Relaxed structures: Ga8As7P

Biaxial strain was applied to Ga8As7P in the (0001) plane. Positive strain is tensile. The atoms and the rest of the lattice relaxed, so that the only stress is the imposed one.

Ga8As7P (P3m1), relaxed in PBEsol (our DFT code):
{"group": "P3m1", "cell": {"a": 3.969, "c": 26.159}, "sites": [["As", "1a", 0, 0, 0.2799], ["As", "1a", 0, 0, 0.5315], ["As", "1a", 0, 0, 0.7832], ["As", "1c", "2/3", "1/3", 0.1541], ["As", "1c", "2/3", "1/3", 0.4057], ["As", "1c", "2/3", "1/3", 0.6574], ["As", "1c", "2/3", "1/3", 0.909], ["Ga", "1a", 0, 0, 0.1219], ["Ga", "1a", 0, 0, 0.3737], ["Ga", "1a", 0, 0, 0.6254], ["Ga", "1a", 0, 0, 0.8771], ["Ga", "1c", "2/3", "1/3", 0.0031], ["Ga", "1c", "2/3", "1/3", 0.2479], ["Ga", "1c", "2/3", "1/3", 0.4996], ["Ga", "1c", "2/3", "1/3", 0.7512], ["P", "1a", 0, 0, 0.0313]]}

Ga8As7P (P3m1), relaxed in LDA (VASP):
{"group": "P3m1", "cell": {"a": 3.935, "c": 25.949}, "sites": [["As", "1a", 0, 0, 0.2799], ["As", "1a", 0, 0, 0.5315], ["As", "1a", 0, 0, 0.7832], ["As", "1c", "2/3", "1/3", 0.1541], ["As", "1c", "2/3", "1/3", 0.4057], ["As", "1c", "2/3", "1/3", 0.6574], ["As", "1c", "2/3", "1/3", 0.909], ["Ga", "1a", 0, 0, 0.1219], ["Ga", "1a", 0, 0, 0.3738], ["Ga", "1a", 0, 0, 0.6254], ["Ga", "1a", 0, 0, 0.877], ["Ga", "1c", "2/3", "1/3", 0.003], ["Ga", "1c", "2/3", "1/3", 0.2479], ["Ga", "1c", "2/3", "1/3", 0.4996], ["Ga", "1c", "2/3", "1/3", 0.7512], ["P", "1a", 0, 0, 0.0313]]}

Ga8As7P (P3m1), relaxed in r2SCAN (our DFT code):
{"group": "P3m1", "cell": {"a": 3.975, "c": 26.217}, "sites": [["As", "1a", 0, 0, 0.28], ["As", "1a", 0, 0, 0.5315], ["As", "1a", 0, 0, 0.7831], ["As", "1c", "2/3", "1/3", 0.1542], ["As", "1c", "2/3", "1/3", 0.4057], ["As", "1c", "2/3", "1/3", 0.6573], ["As", "1c", "2/3", "1/3", 0.9089], ["Ga", "1a", 0, 0, 0.122], ["Ga", "1a", 0, 0, 0.3738], ["Ga", "1a", 0, 0, 0.6254], ["Ga", "1a", 0, 0, 0.8769], ["Ga", "1c", "2/3", "1/3", 0.0029], ["Ga", "1c", "2/3", "1/3", 0.248], ["Ga", "1c", "2/3", "1/3", 0.4996], ["Ga", "1c", "2/3", "1/3", 0.7512], ["P", "1a", 0, 0, 0.0314]]}

Ga8As7P (P3m1), -0.8% biaxial strain in the (0001) plane, relaxed in PBEsol (our DFT code):
{"group": "P3m1", "cell": {"a": 3.937, "c": 26.239}, "sites": [["As", "1a", 0, 0, 0.2801], ["As", "1a", 0, 0, 0.5317], ["As", "1a", 0, 0, 0.7834], ["As", "1c", "2/3", "1/3", 0.1543], ["As", "1c", "2/3", "1/3", 0.4059], ["As", "1c", "2/3", "1/3", 0.6576], ["As", "1c", "2/3", "1/3", 0.9092], ["Ga", "1a", 0, 0, 0.1217], ["Ga", "1a", 0, 0, 0.3735], ["Ga", "1a", 0, 0, 0.6252], ["Ga", "1a", 0, 0, 0.8769], ["Ga", "1c", "2/3", "1/3", 0.0029], ["Ga", "1c", "2/3", "1/3", 0.2477], ["Ga", "1c", "2/3", "1/3", 0.4994], ["Ga", "1c", "2/3", "1/3", 0.751], ["P", "1a", 0, 0, 0.0315]]}

Ga8As7P (P3m1), -0.8% biaxial strain in the (0001) plane, relaxed in LDA (VASP):
{"group": "P3m1", "cell": {"a": 3.904, "c": 26.029}, "sites": [["As", "1a", 0, 0, 0.2801], ["As", "1a", 0, 0, 0.5318], ["As", "1a", 0, 0, 0.7834], ["As", "1c", "2/3", "1/3", 0.1543], ["As", "1c", "2/3", "1/3", 0.4059], ["As", "1c", "2/3", "1/3", 0.6576], ["As", "1c", "2/3", "1/3", 0.9092], ["Ga", "1a", 0, 0, 0.1217], ["Ga", "1a", 0, 0, 0.3735], ["Ga", "1a", 0, 0, 0.6252], ["Ga", "1a", 0, 0, 0.8768], ["Ga", "1c", "2/3", "1/3", 0.0029], ["Ga", "1c", "2/3", "1/3", 0.2477], ["Ga", "1c", "2/3", "1/3", 0.4993], ["Ga", "1c", "2/3", "1/3", 0.751], ["P", "1a", 0, 0, 0.0315]]}

Ga8As7P (P3m1), -1.6% biaxial strain in the (0001) plane, relaxed in PBEsol (our DFT code):
{"group": "P3m1", "cell": {"a": 3.906, "c": 26.323}, "sites": [["As", "1a", 0, 0, 0.2803], ["As", "1a", 0, 0, 0.5319], ["As", "1a", 0, 0, 0.7836], ["As", "1c", "2/3", "1/3", 0.1545], ["As", "1c", "2/3", "1/3", 0.4061], ["As", "1c", "2/3", "1/3", 0.6578], ["As", "1c", "2/3", "1/3", 0.9095], ["Ga", "1a", 0, 0, 0.1215], ["Ga", "1a", 0, 0, 0.3733], ["Ga", "1a", 0, 0, 0.625], ["Ga", "1a", 0, 0, 0.8767], ["Ga", "1c", "2/3", "1/3", 0.0027], ["Ga", "1c", "2/3", "1/3", 0.2475], ["Ga", "1c", "2/3", "1/3", 0.4991], ["Ga", "1c", "2/3", "1/3", 0.7508], ["P", "1a", 0, 0, 0.0317]]}

Ga8As7P (P3m1), -1.6% biaxial strain in the (0001) plane, relaxed in LDA (VASP):
{"group": "P3m1", "cell": {"a": 3.872, "c": 26.114}, "sites": [["As", "1a", 0, 0, 0.2803], ["As", "1a", 0, 0, 0.532], ["As", "1a", 0, 0, 0.7836], ["As", "1c", "2/3", "1/3", 0.1545], ["As", "1c", "2/3", "1/3", 0.4061], ["As", "1c", "2/3", "1/3", 0.6578], ["As", "1c", "2/3", "1/3", 0.9095], ["Ga", "1a", 0, 0, 0.1215], ["Ga", "1a", 0, 0, 0.3733], ["Ga", "1a", 0, 0, 0.625], ["Ga", "1a", 0, 0, 0.8766], ["Ga", "1c", "2/3", "1/3", 0.0027], ["Ga", "1c", "2/3", "1/3", 0.2475], ["Ga", "1c", "2/3", "1/3", 0.4991], ["Ga", "1c", "2/3", "1/3", 0.7508], ["P", "1a", 0, 0, 0.0317]]}

Ga8As7P (P3m1), -2.4% biaxial strain in the (0001) plane, relaxed in PBEsol (our DFT code):
{"group": "P3m1", "cell": {"a": 3.874, "c": 26.412}, "sites": [["As", "1a", 0, 0, 0.2805], ["As", "1a", 0, 0, 0.5322], ["As", "1a", 0, 0, 0.7839], ["As", "1c", "2/3", "1/3", 0.1547], ["As", "1c", "2/3", "1/3", 0.4063], ["As", "1c", "2/3", "1/3", 0.658], ["As", "1c", "2/3", "1/3", 0.9097], ["Ga", "1a", 0, 0, 0.1212], ["Ga", "1a", 0, 0, 0.3731], ["Ga", "1a", 0, 0, 0.6248], ["Ga", "1a", 0, 0, 0.8765], ["Ga", "1c", "2/3", "1/3", 0.0026], ["Ga", "1c", "2/3", "1/3", 0.2472], ["Ga", "1c", "2/3", "1/3", 0.4989], ["Ga", "1c", "2/3", "1/3", 0.7506], ["P", "1a", 0, 0, 0.0318]]}

Ga8As7P (P3m1), -2.4% biaxial strain in the (0001) plane, relaxed in LDA (VASP):
{"group": "P3m1", "cell": {"a": 3.841, "c": 26.203}, "sites": [["As", "1a", 0, 0, 0.2805], ["As", "1a", 0, 0, 0.5322], ["As", "1a", 0, 0, 0.7839], ["As", "1c", "2/3", "1/3", 0.1547], ["As", "1c", "2/3", "1/3", 0.4063], ["As", "1c", "2/3", "1/3", 0.6581], ["As", "1c", "2/3", "1/3", 0.9097], ["Ga", "1a", 0, 0, 0.1212], ["Ga", "1a", 0, 0, 0.373], ["Ga", "1a", 0, 0, 0.6248], ["Ga", "1a", 0, 0, 0.8764], ["Ga", "1c", "2/3", "1/3", 0.0025], ["Ga", "1c", "2/3", "1/3", 0.2472], ["Ga", "1c", "2/3", "1/3", 0.4989], ["Ga", "1c", "2/3", "1/3", 0.7506], ["P", "1a", 0, 0, 0.0318]]}

Ga8As7P (P3m1), -2.4% biaxial strain in the (0001) plane, relaxed in r2SCAN (our DFT code):
{"group": "P3m1", "cell": {"a": 3.88, "c": 26.445}, "sites": [["As", "1a", 0, 0, 0.2805], ["As", "1a", 0, 0, 0.5321], ["As", "1a", 0, 0, 0.7837], ["As", "1c", "2/3", "1/3", 0.1548], ["As", "1c", "2/3", "1/3", 0.4063], ["As", "1c", "2/3", "1/3", 0.6579], ["As", "1c", "2/3", "1/3", 0.9096], ["Ga", "1a", 0, 0, 0.1214], ["Ga", "1a", 0, 0, 0.3732], ["Ga", "1a", 0, 0, 0.6248], ["Ga", "1a", 0, 0, 0.8764], ["Ga", "1c", "2/3", "1/3", 0.0025], ["Ga", "1c", "2/3", "1/3", 0.2474], ["Ga", "1c", "2/3", "1/3", 0.499], ["Ga", "1c", "2/3", "1/3", 0.7506], ["P", "1a", 0, 0, 0.0319]]}

Ga8As7P (P3m1), -2.4% biaxial strain in the (0001) plane, other dimensions held, relaxed in PBEsol (our DFT code):
{"group": "P3m1", "cell": {"a": 3.874, "c": 26.158}, "sites": [["As", "1a", 0, 0, 0.2803], ["As", "1a", 0, 0, 0.532], ["As", "1a", 0, 0, 0.7837], ["As", "1c", "2/3", "1/3", 0.1546], ["As", "1c", "2/3", "1/3", 0.4062], ["As", "1c", "2/3", "1/3", 0.6579], ["As", "1c", "2/3", "1/3", 0.9096], ["Ga", "1a", 0, 0, 0.1214], ["Ga", "1a", 0, 0, 0.3732], ["Ga", "1a", 0, 0, 0.6249], ["Ga", "1a", 0, 0, 0.8766], ["Ga", "1c", "2/3", "1/3", 0.0027], ["Ga", "1c", "2/3", "1/3", 0.2474], ["Ga", "1c", "2/3", "1/3", 0.4991], ["Ga", "1c", "2/3", "1/3", 0.7508], ["P", "1a", 0, 0, 0.0316]]}

Ga8As7P (P3m1), -2.4% biaxial strain in the (0001) plane, other dimensions held, relaxed in LDA (VASP):
{"group": "P3m1", "cell": {"a": 3.841, "c": 25.95}, "sites": [["As", "1a", 0, 0, 0.2804], ["As", "1a", 0, 0, 0.5321], ["As", "1a", 0, 0, 0.7837], ["As", "1c", "2/3", "1/3", 0.1546], ["As", "1c", "2/3", "1/3", 0.4062], ["As", "1c", "2/3", "1/3", 0.6579], ["As", "1c", "2/3", "1/3", 0.9096], ["Ga", "1a", 0, 0, 0.1214], ["Ga", "1a", 0, 0, 0.3732], ["Ga", "1a", 0, 0, 0.6249], ["Ga", "1a", 0, 0, 0.8766], ["Ga", "1c", "2/3", "1/3", 0.0027], ["Ga", "1c", "2/3", "1/3", 0.2474], ["Ga", "1c", "2/3", "1/3", 0.4991], ["Ga", "1c", "2/3", "1/3", 0.7507], ["P", "1a", 0, 0, 0.0317]]}
